Relaxed structures: AgSnBi

One point defect at a time was put into AgSnBi: Sn-on-Ag antisite; Sn interstitial. The perfect cell has 24 atoms. Its lattice was held, and the atoms relaxed.

A neutral Sn-on-Ag antisite in AgSnBi (F-43m), 24-atom cell, relaxed in r2SCAN (VASP):
{"group": "F-43m", "cell": {"a": 13.81}, "sites": [["Ag", "4b", 0, 0, 0.5], ["Ag", "24g", 0.0006, 0.25, 0.75], ["Bi", "16e", 0.1249, 0.1249, 0.3751], ["Bi", "16e", 0.1288, 0.1288, 0.8712], ["Sn", "4a", 0, 0, 0], ["Sn", "16e", 0.1247, 0.1247, 0.6247], ["Sn", "16e", 0.1313, 0.1313, 0.1313]]}

A neutral Sn-on-Ag antisite in AgSnBi (F-43m), 24-atom cell, relaxed in PBEsol (VASP):
{"group": "F-43m", "cell": {"a": 13.663}, "sites": [["Ag", "4b", 0, 0, 0.5], ["Ag", "24g", 0.0005, 0.25, 0.75], ["Bi", "16e", 0.1246, 0.1246, 0.3754], ["Bi", "16e", 0.1288, 0.1288, 0.8712], ["Sn", "4a", 0, 0, 0], ["Sn", "16e", 0.1245, 0.1245, 0.6245], ["Sn", "16e", 0.1311, 0.1311, 0.1311]]}

A neutral Sn interstitial in AgSnBi (F-43m), 24-atom cell, relaxed in r2SCAN (VASP):
{"group": "F-43m", "cell": {"a": 13.81}, "sites": [["Ag", "4a", 0, 0, 0], ["Ag", "4b", 0, 0, 0.5], ["Ag", "24g", 0.0003, 0.25, 0.25], ["Bi", "16e", 0.1196, 0.1196, 0.8804], ["Bi", "16e", 0.1246, 0.1246, 0.3754], ["Sn", "4d", 0.25, 0.25, 0.75], ["Sn", "16e", 0.1189, 0.1189, 0.6189], ["Sn", "16e", 0.1249, 0.1249, 0.1249]]}

A neutral Sn interstitial in AgSnBi (F-43m), 24-atom cell, relaxed in PBEsol (VASP):
{"group": "F-43m", "cell": {"a": 13.663}, "sites": [["Ag", "4a", 0, 0, 0], ["Ag", "4b", 0, 0, 0.5], ["Ag", "24g", 0.0012, 0.25, 0.75], ["Bi", "16e", 0.1196, 0.1196, 0.8804], ["Bi", "16e", 0.1252, 0.1252, 0.3748], ["Sn", "4d", 0.25, 0.25, 0.75], ["Sn", "16e", 0.119, 0.119, 0.619], ["Sn", "16e", 0.1255, 0.1255, 0.1255]]}
